Relaxed structures: CrRh2

Films of CrRh2 with (0001) faces were cut to different thicknesses. Each has the bulk's composition, and bare surfaces. The in-plane lattice was held at the bulk's, and all atoms relaxed.

CrRh2 (P63/mmc), relaxed in r2SCAN+rVV10:
{"group": "P6_3/mmc", "cell": {"a": 2.647, "c": 12.745}, "sites": [["Cr", "2b", 0, 0, 0.25], ["Rh", "4f", "1/3", "2/3", 0.0935]]}

The (0001) surface of CrRh2 (P63/mmc), 6.4 Å film, relaxed in r2SCAN:
3
Lattice="2.6551 0 0 -1.3276 2.2994 0 0 0 16.9854" pbc="T T F"
Rh 1.328 0.766 6.53
Cr 0 0 8.493
Rh 1.328 0.766 10.456

The (0001) surface of CrRh2 (P63/mmc), 6.4 Å film, relaxed in PBEsol:
3
Lattice="2.6434 0 0 -1.3217 2.2893 0 0 0 16.9854" pbc="T T F"
Rh 1.322 0.763 6.537
Cr 0 0 8.493
Rh 1.322 0.763 10.448

The (0001) surface of CrRh2 (P63/mmc), 6.4 Å film, relaxed in r2SCAN+rVV10:
3
Lattice="2.6476 0 0 -1.3238 2.2929 0 0 0 16.9854" pbc="T T F"
Rh 1.324 0.764 6.53
Cr 0 0 8.493
Rh 1.324 0.764 10.455

The (0001) surface of CrRh2 (P63/mmc), 12.7 Å film, relaxed in r2SCAN:
6
Lattice="2.6551 0 0 -1.3276 2.2994 0 0 0 23.3412" pbc="T T F"
Rh 1.328 0.766 6.519
Cr 0 0 8.466
Rh 1.328 0.766 10.48
Rh 0 1.533 12.861
Cr 0 0 14.875
Rh 0 1.533 16.822

The (0001) surface of CrRh2 (P63/mmc), 12.7 Å film, relaxed in PBEsol:
6
Lattice="2.6434 0 0 -1.3217 2.2893 0 0 0 23.3412" pbc="T T F"
Rh 1.322 0.763 6.545
Cr 0 0 8.484
Rh 1.322 0.763 10.495
Rh 0 1.526 12.847
Cr 0 0 14.857
Rh 0 1.526 16.797

The (0001) surface of CrRh2 (P63/mmc), 12.7 Å film, relaxed in r2SCAN+rVV10:
6
Lattice="2.6476 0 0 -1.3238 2.2929 0 0 0 23.3412" pbc="T T F"
Rh 1.324 0.764 6.53
Cr 0 0 8.476
Rh 1.324 0.764 10.488
Rh 0 1.529 12.853
Cr 0 0 14.865
Rh 0 1.529 16.811

The (0001) surface of CrRh2 (P63/mmc), 19.1 Å film, relaxed in r2SCAN:
9
Lattice="2.6551 0 0 -1.3276 2.2994 0 0 0 29.6971" pbc="T T F"
Rh 1.328 0.766 6.5
Cr 0 0 8.447
Rh 1.328 0.766 10.46
Rh 0 1.533 12.851
Cr 0 0 14.849
Rh 0 1.533 16.846
Rh 1.328 0.766 19.237
Cr 0 0 21.25
Rh 1.328 0.766 23.197

The (0001) surface of CrRh2 (P63/mmc), 19.1 Å film, relaxed in PBEsol:
9
Lattice="2.6434 0 0 -1.3217 2.2893 0 0 0 29.6971" pbc="T T F"
Rh 1.322 0.763 6.544
Cr 0 0 8.484
Rh 1.322 0.763 10.492
Rh 0 1.526 12.855
Cr 0 0 14.849
Rh 0 1.526 16.842
Rh 1.322 0.763 19.205
Cr 0 0 21.213
Rh 1.322 0.763 23.153

The (0001) surface of CrRh2 (P63/mmc), 19.1 Å film, relaxed in r2SCAN+rVV10:
9
Lattice="2.6476 0 0 -1.3238 2.2929 0 0 0 29.6971" pbc="T T F"
Rh 1.324 0.764 6.522
Cr 0 0 8.468
Rh 1.324 0.764 10.479
Rh 0 1.529 12.854
Cr 0 0 14.849
Rh 0 1.529 16.843
Rh 1.324 0.764 19.219
Cr 0 0 21.229
Rh 1.324 0.764 23.175
